Relaxed structures: PdAu4Ag5

One point defect at a time was put into PdAu4Ag5: Ag vacancy (site 2 of 3); Pd-on-Au antisite (site 2 of 2). The perfect cell has 40 atoms. Its lattice was held, and the atoms relaxed.

PdAu4Ag5 (P4/mmm), relaxed in r2SCAN:
{"group": "P4/mmm", "cell": {"a": 2.877, "c": 20.651}, "sites": [["Ag", "1d", 0.5, 0.5, 0.5], ["Ag", "2h", 0.5, 0.5, 0.0941], ["Ag", "2h", 0.5, 0.5, 0.2968], ["Au", "2g", 0, 0, 0.1954], ["Au", "2g", 0, 0, 0.3985], ["Pd", "1a", 0, 0, 0]]}

PdAu4Ag5 (P4/mmm), relaxed in PBEsol:
{"group": "P4/mmm", "cell": {"a": 2.849, "c": 20.371}, "sites": [["Ag", "1d", 0.5, 0.5, 0.5], ["Ag", "2h", 0.5, 0.5, 0.0946], ["Ag", "2h", 0.5, 0.5, 0.2968], ["Au", "2g", 0, 0, 0.1955], ["Au", "2g", 0, 0, 0.3984], ["Pd", "1a", 0, 0, 0]]}

A neutral Ag vacancy (site 2 of 3) in PdAu4Ag5 (P4/mmm), 40-atom cell, relaxed in r2SCAN:
{"group": "I4mm", "cell": {"a": 5.755, "c": 41.302}, "sites": [["Ag", "2a", 0, 0, 0.102], ["Ag", "2a", 0, 0, 0.2034], ["Ag", "2a", 0, 0, 0.3974], ["Ag", "2a", 0, 0, 0.4996], ["Ag", "2a", 0, 0, 0.6019], ["Ag", "2a", 0, 0, 0.7048], ["Ag", "2a", 0, 0, 0.797], ["Ag", "2a", 0, 0, 0.8975], ["Ag", "2a", 0, 0, 0.9998], ["Ag", "4b", 0, 0.5, 0.1019], ["Ag", "4b", 0, 0.5, 0.2039], ["Ag", "4b", 0, 0.5, 0.2973], ["Ag", "4b", 0, 0.5, 0.3973], ["Ag", "4b", 0, 0.5, 0.4996], ["Au", "8c", 0.2469, 0.2469, 0.3463], ["Au", "8c", 0.2493, 0.2493, 0.653], ["Au", "8c", 0.2499, 0.2499, 0.9485], ["Au", "8c", 0.2499, 0.2499, 0.5508], ["Pd", "8c", 0.2453, 0.2453, 0.2513]]}

A neutral Ag vacancy (site 2 of 3) in PdAu4Ag5 (P4/mmm), 40-atom cell, relaxed in PBEsol:
{"group": "I4mm", "cell": {"a": 5.698, "c": 40.742}, "sites": [["Ag", "2a", 0, 0, 0.102], ["Ag", "2a", 0, 0, 0.2032], ["Ag", "2a", 0, 0, 0.3974], ["Ag", "2a", 0, 0, 0.4997], ["Ag", "2a", 0, 0, 0.602], ["Ag", "2a", 0, 0, 0.7045], ["Ag", "2a", 0, 0, 0.7972], ["Ag", "2a", 0, 0, 0.8975], ["Ag", "2a", 0, 0, 0.9998], ["Ag", "4b", 0, 0.5, 0.1019], ["Ag", "4b", 0, 0.5, 0.2037], ["Ag", "4b", 0, 0.5, 0.2974], ["Ag", "4b", 0, 0.5, 0.3973], ["Ag", "4b", 0, 0.5, 0.4996], ["Au", "8c", 0.247, 0.247, 0.3464], ["Au", "8c", 0.2494, 0.2494, 0.6529], ["Au", "8c", 0.2499, 0.2499, 0.5508], ["Au", "8c", 0.2499, 0.2499, 0.9485], ["Pd", "8c", 0.2454, 0.2454, 0.2513]]}

A neutral Pd-on-Au antisite (site 2 of 2) in PdAu4Ag5 (P4/mmm), 40-atom cell, relaxed in r2SCAN:
{"group": "I4mm", "cell": {"a": 5.755, "c": 41.302}, "sites": [["Ag", "8c", 0.2484, 0.2484, 0.2493], ["Ag", "8c", 0.2484, 0.2484, 0.1491], ["Ag", "8c", 0.2499, 0.2499, 0.5474], ["Ag", "8c", 0.2499, 0.2499, 0.8513], ["Ag", "8c", 0.25, 0.25, 0.953], ["Au", "2a", 0, 0, 0.0981], ["Au", "2a", 0, 0, 0.3004], ["Au", "2a", 0, 0, 0.4022], ["Au", "2a", 0, 0, 0.5983], ["Au", "2a", 0, 0, 0.6992], ["Au", "2a", 0, 0, 0.8002], ["Au", "2a", 0, 0, 0.9021], ["Au", "4b", 0, 0.5, 0.0981], ["Au", "4b", 0, 0.5, 0.1992], ["Au", "4b", 0, 0.5, 0.3004], ["Au", "4b", 0, 0.5, 0.4022], ["Pd", "2a", 0, 0, 0.0002], ["Pd", "2a", 0, 0, 0.1992], ["Pd", "2a", 0, 0, 0.5002], ["Pd", "4b", 0, 0.5, 0.0001]]}

A neutral Pd-on-Au antisite (site 2 of 2) in PdAu4Ag5 (P4/mmm), 40-atom cell, relaxed in PBEsol:
{"group": "I4mm", "cell": {"a": 5.698, "c": 40.742}, "sites": [["Ag", "8c", 0.2485, 0.2485, 0.1491], ["Ag", "8c", 0.2486, 0.2486, 0.2493], ["Ag", "8c", 0.2499, 0.2499, 0.5476], ["Ag", "8c", 0.2499, 0.2499, 0.8512], ["Ag", "8c", 0.25, 0.25, 0.9527], ["Au", "2a", 0, 0, 0.0982], ["Au", "2a", 0, 0, 0.3003], ["Au", "2a", 0, 0, 0.4021], ["Au", "2a", 0, 0, 0.5984], ["Au", "2a", 0, 0, 0.6992], ["Au", "2a", 0, 0, 0.8001], ["Au", "2a", 0, 0, 0.902], ["Au", "4b", 0, 0.5, 0.0982], ["Au", "4b", 0, 0.5, 0.1992], ["Au", "4b", 0, 0.5, 0.3003], ["Au", "4b", 0, 0.5, 0.4021], ["Pd", "2a", 0, 0, 0.0002], ["Pd", "2a", 0, 0, 0.1992], ["Pd", "2a", 0, 0, 0.5002], ["Pd", "4b", 0, 0.5, 0.0002]]}
